Relaxed structures: InGeGaTe3

In InGeGaTe3, a fraction x of the Te atoms was replaced by Se. Every composition used one cell of 12 atoms with 6 of these sites, and the atoms and the lattice relaxed.

InGeGaTe3 (Fmm2), relaxed in PBEsol (our DFT code):
{"group": "Fmm2", "cell": {"a": 5.925, "b": 5.95, "c": 18.123}, "sites": [["Ga", "4a", 0, 0, 0.6665], ["Ge", "4a", 0, 0, 0.3293], ["In", "4a", 0, 0, 0.9968], ["Te", "4a", 0, 0, 0.1724], ["Te", "4a", 0, 0, 0.5041], ["Te", "4a", 0, 0, 0.831]]}

InGeGaTe3 (Fmm2), relaxed in r2SCAN (our DFT code):
{"group": "Fmm2", "cell": {"a": 5.953, "b": 5.96, "c": 19.058}, "sites": [["Ga", "4a", 0, 0, 0.6647], ["Ge", "4a", 0, 0, 0.3228], ["In", "4a", 0, 0, 0.9884], ["Te", "4a", 0, 0, 0.177], ["Te", "4a", 0, 0, 0.5129], ["Te", "4a", 0, 0, 0.8341]]}

InGeGaTe3 (Fmm2), relaxed in HSE06 (our DFT code):
{"group": "Fmm2", "cell": {"a": 5.939, "b": 5.941, "c": 19.012}, "sites": [["Ga", "4a", 0, 0, 0.3354], ["Ge", "4a", 0, 0, 0.6763], ["In", "4a", 0, 0, 0.0117], ["Te", "4a", 0, 0, 0.1659], ["Te", "4a", 0, 0, 0.4878], ["Te", "4a", 0, 0, 0.8229]]}

InGeGaTe3 (Fmm2), relaxed in HISS (our DFT code):
{"group": "Fmm2", "cell": {"a": 5.913, "b": 5.921, "c": 19.079}, "sites": [["Ga", "4a", 0, 0, 0.6635], ["Ge", "4a", 0, 0, 0.3228], ["In", "4a", 0, 0, 0.9874], ["Te", "4a", 0, 0, 0.1779], ["Te", "4a", 0, 0, 0.5132], ["Te", "4a", 0, 0, 0.8352]]}

In2Ge2Ga2Te5Se (Amm2), unstable to distortion according to a learned potential, relaxed in r2SCAN (our DFT code):
{"group": "Amm2", "cell": {"a": 5.914, "b": 5.952, "c": 18.754}, "sites": [["Ga", "2a", 0, 0, 0.33], ["Ga", "2b", 0.5, 0, 0.8316], ["Ge", "2a", 0, 0, 0.6743], ["Ge", "2b", 0.5, 0, 0.1878], ["In", "2a", 0, 0, 0.0091], ["In", "2b", 0.5, 0, 0.5129], ["Se", "2b", 0.5, 0, 0.3205], ["Te", "2a", 0, 0, 0.1672], ["Te", "2a", 0, 0, 0.4864], ["Te", "2a", 0, 0, 0.8241], ["Te", "2b", 0.5, 0, 0.6694], ["Te", "2b", 0.5, 0, 0.9866]]}

In2Ge2Ga2Te5Se (Amm2), unstable to distortion according to a learned potential, relaxed in HISS (our DFT code):
{"group": "Amm2", "cell": {"a": 5.853, "b": 5.922, "c": 18.882}, "sites": [["Ga", "2a", 0, 0, 0.3299], ["Ga", "2b", 0.5, 0, 0.8317], ["Ge", "2a", 0, 0, 0.6755], ["Ge", "2b", 0.5, 0, 0.1873], ["In", "2a", 0, 0, 0.0126], ["In", "2b", 0.5, 0, 0.516], ["Se", "2b", 0.5, 0, 0.3179], ["Te", "2a", 0, 0, 0.1664], ["Te", "2a", 0, 0, 0.4856], ["Te", "2a", 0, 0, 0.8229], ["Te", "2b", 0.5, 0, 0.6686], ["Te", "2b", 0.5, 0, 0.9856]]}

In2Ge2Ga2Te3Se3 (Amm2), unstable to distortion according to a learned potential, relaxed in BEEF-vdW (VASP):
{"group": "Amm2", "cell": {"a": 5.949, "b": 5.902, "c": 18.897}, "sites": [["Ga", "2a", 0, 0, 0.655], ["Ga", "2b", 0.5, 0, 0.177], ["Ge", "2a", 0, 0, 0.3289], ["Ge", "2b", 0.5, 0, 0.8152], ["In", "2a", 0, 0, 0.9916], ["In", "2b", 0.5, 0, 0.4822], ["Se", "2a", 0, 0, 0.5098], ["Se", "2b", 0.5, 0, 0.3328], ["Se", "2b", 0.5, 0, 0.68], ["Te", "2a", 0, 0, 0.1768], ["Te", "2a", 0, 0, 0.8344], ["Te", "2b", 0.5, 0, 0.0163]]}

In2Ge2Ga2Te3Se3 (Amm2), unstable to distortion according to a learned potential, relaxed in r2SCAN (our DFT code):
{"group": "Amm2", "cell": {"a": 5.823, "b": 5.794, "c": 18.289}, "sites": [["Ga", "2a", 0, 0, 0.6565], ["Ga", "2b", 0.5, 0, 0.1754], ["Ge", "2a", 0, 0, 0.3305], ["Ge", "2b", 0.5, 0, 0.8158], ["In", "2a", 0, 0, 0.9954], ["In", "2b", 0.5, 0, 0.4828], ["Se", "2a", 0, 0, 0.5101], ["Se", "2b", 0.5, 0, 0.3309], ["Se", "2b", 0.5, 0, 0.6788], ["Te", "2a", 0, 0, 0.1752], ["Te", "2a", 0, 0, 0.8343], ["Te", "2b", 0.5, 0, 0.0144]]}

In2Ge2Ga2Te3Se3 (Amm2), unstable to distortion according to a learned potential, relaxed in HSE06 (our DFT code):
{"group": "Amm2", "cell": {"a": 5.808, "b": 5.785, "c": 18.268}, "sites": [["Ga", "2a", 0, 0, 0.6566], ["Ga", "2b", 0.5, 0, 0.1757], ["Ge", "2a", 0, 0, 0.3316], ["Ge", "2b", 0.5, 0, 0.8164], ["In", "2a", 0, 0, 0.9946], ["In", "2b", 0.5, 0, 0.4827], ["Se", "2a", 0, 0, 0.5088], ["Se", "2b", 0.5, 0, 0.3311], ["Se", "2b", 0.5, 0, 0.6791], ["Te", "2a", 0, 0, 0.1754], ["Te", "2a", 0, 0, 0.8339], ["Te", "2b", 0.5, 0, 0.014]]}

In2Ge2Ga2Te3Se3 (Amm2), unstable to distortion according to a learned potential, relaxed in HISS (our DFT code):
{"group": "Amm2", "cell": {"a": 5.786, "b": 5.759, "c": 18.31}, "sites": [["Ga", "2a", 0, 0, 0.3441], ["Ga", "2b", 0.5, 0, 0.825], ["Ge", "2a", 0, 0, 0.6704], ["Ge", "2b", 0.5, 0, 0.1839], ["In", "2a", 0, 0, 0.0065], ["In", "2b", 0.5, 0, 0.5184], ["Se", "2a", 0, 0, 0.4896], ["Se", "2b", 0.5, 0, 0.3197], ["Se", "2b", 0.5, 0, 0.6678], ["Te", "2a", 0, 0, 0.1651], ["Te", "2a", 0, 0, 0.8242], ["Te", "2b", 0.5, 0, 0.9851]]}

In2Ge2Ga2TeSe5 (Amm2), relaxed in r2SCAN (our DFT code):
{"group": "Amm2", "cell": {"a": 5.653, "b": 5.659, "c": 17.996}, "sites": [["Ga", "2a", 0, 0, 0.3398], ["Ga", "2b", 0.5, 0, 0.8382], ["Ge", "2a", 0, 0, 0.6805], ["Ge", "2b", 0.5, 0, 0.1669], ["In", "2a", 0, 0, 0.0104], ["In", "2b", 0.5, 0, 0.5104], ["Se", "2a", 0, 0, 0.1638], ["Se", "2a", 0, 0, 0.4888], ["Se", "2a", 0, 0, 0.8233], ["Se", "2b", 0.5, 0, 0.6638], ["Se", "2b", 0.5, 0, 0.989], ["Te", "2b", 0.5, 0, 0.325]]}

In2Ge2Ga2TeSe5 (Amm2), relaxed in HISS (our DFT code):
{"group": "Amm2", "cell": {"a": 5.624, "b": 5.633, "c": 17.98}, "sites": [["Ga", "2a", 0, 0, 0.3402], ["Ga", "2b", 0.5, 0, 0.8388], ["Ge", "2a", 0, 0, 0.6804], ["Ge", "2b", 0.5, 0, 0.1674], ["In", "2a", 0, 0, 0.0116], ["In", "2b", 0.5, 0, 0.5114], ["Se", "2a", 0, 0, 0.1631], ["Se", "2a", 0, 0, 0.4886], ["Se", "2a", 0, 0, 0.8222], ["Se", "2b", 0.5, 0, 0.6629], ["Se", "2b", 0.5, 0, 0.9889], ["Te", "2b", 0.5, 0, 0.3246]]}

InGeGaSe3 (Fmm2), relaxed in PBEsol (our DFT code):
{"group": "Fmm2", "cell": {"a": 5.569, "b": 5.585, "c": 17.172}, "sites": [["Ga", "4a", 0, 0, 0.6674], ["Ge", "4a", 0, 0, 0.3265], ["In", "4a", 0, 0, 0.9961], ["Se", "4a", 0, 0, 0.1722], ["Se", "4a", 0, 0, 0.506], ["Se", "4a", 0, 0, 0.8319]]}

InGeGaSe3 (Fmm2), relaxed in BEEF-vdW (VASP):
{"group": "Fmm2", "cell": {"a": 5.717, "b": 5.731, "c": 18.273}, "sites": [["Ga", "4a", 0, 0, 0.6663], ["Ge", "4a", 0, 0, 0.3214], ["In", "4a", 0, 0, 0.9885], ["Se", "4a", 0, 0, 0.1772], ["Se", "4a", 0, 0, 0.512], ["Se", "4a", 0, 0, 0.8346]]}

InGeGaSe3 (Fmm2), relaxed in r2SCAN (our DFT code):
{"group": "Fmm2", "cell": {"a": 5.607, "b": 5.623, "c": 17.635}, "sites": [["Ga", "4a", 0, 0, 0.6672], ["Ge", "4a", 0, 0, 0.3219], ["In", "4a", 0, 0, 0.991], ["Se", "4a", 0, 0, 0.1753], ["Se", "4a", 0, 0, 0.5115], ["Se", "4a", 0, 0, 0.833]]}

InGeGaSe3 (Fmm2), relaxed in HSE06 (our DFT code):
{"group": "Fmm2", "cell": {"a": 5.591, "b": 5.623, "c": 17.661}, "sites": [["Ga", "4a", 0, 0, 0.6675], ["Ge", "4a", 0, 0, 0.3224], ["In", "4a", 0, 0, 0.9904], ["Se", "4a", 0, 0, 0.1756], ["Se", "4a", 0, 0, 0.5109], ["Se", "4a", 0, 0, 0.8332]]}

InGeGaSe3 (Fmm2), relaxed in HISS (our DFT code):
{"group": "Fmm2", "cell": {"a": 5.57, "b": 5.603, "c": 17.668}, "sites": [["Ga", "4a", 0, 0, 0.6669], ["Ge", "4a", 0, 0, 0.3217], ["In", "4a", 0, 0, 0.9892], ["Se", "4a", 0, 0, 0.1765], ["Se", "4a", 0, 0, 0.5117], ["Se", "4a", 0, 0, 0.8341]]}
